Relaxed structures: V8Ni

One point defect at a time was put into V8Ni: V vacancy (8-fold site); V vacancy (14-fold site); O interstitial. The perfect cell has 27 atoms. Its lattice was held, and the atoms relaxed.

A neutral V vacancy (8-fold site) in V8Ni (I4/mmm), 27-atom cell, relaxed in r2SCAN (doubtful: the result may have an error that comes from the set-up or the analysis):
{"group": "Fmm2", "cell": {"a": 9.083, "b": 12.373, "c": 12.373}, "sites": [["Ni", "4a", 0, 0, 0.3349], ["Ni", "8d", 0.1784, 0, 0.8367], ["V", "4a", 0, 0, 0.0002], ["V", "8c", 0, 0.1575, 0.8329], ["V", "8c", 0, 0.1679, 0.4936], ["V", "8c", 0, 0.1703, 0.1676], ["V", "8d", 0.1599, 0, 0.1675], ["V", "8d", 0.1633, 0, 0.5053], ["V", "16e", 0.1605, 0.155, 0.6666], ["V", "16e", 0.1655, 0.1693, 0.3311], ["V", "16e", 0.1689, 0.1652, 0.0003]]}

A neutral V vacancy (8-fold site) in V8Ni (I4/mmm), 27-atom cell, relaxed in PBEsol (doubtful: the result may have an error that comes from the set-up or the analysis):
{"group": "Fmm2", "cell": {"a": 9.006, "b": 12.297, "c": 12.297}, "sites": [["Ni", "4a", 0, 0, 0.3346], ["Ni", "8d", 0.1749, 0, 0.8362], ["V", "4a", 0, 0, 0.0004], ["V", "8c", 0, 0.1594, 0.8329], ["V", "8c", 0, 0.1673, 0.4939], ["V", "8c", 0, 0.1698, 0.1677], ["V", "8d", 0.1606, 0, 0.1672], ["V", "8d", 0.1632, 0, 0.5048], ["V", "16e", 0.1608, 0.1558, 0.6671], ["V", "16e", 0.166, 0.1689, 0.3311], ["V", "16e", 0.1686, 0.1653, 0.0001]]}

A neutral V vacancy (14-fold site) in V8Ni (I4/mmm), 27-atom cell, relaxed in r2SCAN (doubtful: the result may have an error that comes from the set-up or the analysis):
{"group": "Imm2", "cell": {"a": 8.749, "b": 9.083, "c": 8.749}, "sites": [["Ni", "2b", 0, 0.5, 0.9959], ["Ni", "4d", 0, 0.1897, 0.0013], ["V", "2b", 0, 0.5, 0.6738], ["V", "4c", 0.1518, 0, 0.8383], ["V", "4c", 0.1647, 0, 0.158], ["V", "4c", 0.1719, 0, 0.5006], ["V", "4d", 0, 0.1617, 0.328], ["V", "4d", 0, 0.171, 0.6669], ["V", "8e", 0.1633, 0.337, 0.4966], ["V", "8e", 0.1639, 0.3464, 0.1763], ["V", "8e", 0.1719, 0.3325, 0.8307]]}

A neutral V vacancy (14-fold site) in V8Ni (I4/mmm), 27-atom cell, relaxed in PBEsol (doubtful: the result may have an error that comes from the set-up or the analysis):
{"group": "Imm2", "cell": {"a": 8.695, "b": 9.006, "c": 8.695}, "sites": [["Ni", "2a", 0, 0, 0.9957], ["Ni", "4d", 0, 0.3134, 0.0014], ["V", "2a", 0, 0, 0.6736], ["V", "4c", 0.1532, 0.5, 0.8373], ["V", "4c", 0.1656, 0.5, 0.1591], ["V", "4c", 0.172, 0.5, 0.5007], ["V", "4d", 0, 0.3294, 0.667], ["V", "4d", 0, 0.3383, 0.3281], ["V", "8e", 0.1635, 0.1634, 0.4966], ["V", "8e", 0.164, 0.1545, 0.1761], ["V", "8e", 0.1715, 0.1674, 0.8306]]}

A neutral O interstitial in V8Ni (I4/mmm), 27-atom cell, relaxed in r2SCAN:
{"group": "Immm", "cell": {"a": 8.749, "b": 8.749, "c": 9.083}, "sites": [["Ni", "2d", 0, 0.5, 0], ["Ni", "4j", 0, 0.5, 0.3467], ["O", "2a", 0, 0, 0], ["V", "4f", 0.1733, 0, 0.5], ["V", "4g", 0, 0.2104, 0], ["V", "8l", 0, 0.171, 0.3347], ["V", "8m", 0.165, 0, 0.1615], ["V", "8n", 0.167, 0.3284, 0.5], ["V", "16o", 0.1681, 0.3391, 0.1724]]}

A neutral O interstitial in V8Ni (I4/mmm), 27-atom cell, relaxed in PBEsol:
{"group": "Immm", "cell": {"a": 8.695, "b": 8.695, "c": 9.006}, "sites": [["Ni", "2d", 0, 0.5, 0], ["Ni", "4j", 0, 0.5, 0.3465], ["O", "2a", 0, 0, 0], ["V", "4f", 0.1728, 0, 0.5], ["V", "4g", 0, 0.2105, 0], ["V", "8l", 0, 0.1713, 0.3349], ["V", "8m", 0.1651, 0, 0.162], ["V", "8n", 0.1673, 0.3283, 0.5], ["V", "16o", 0.1684, 0.3391, 0.1725]]}
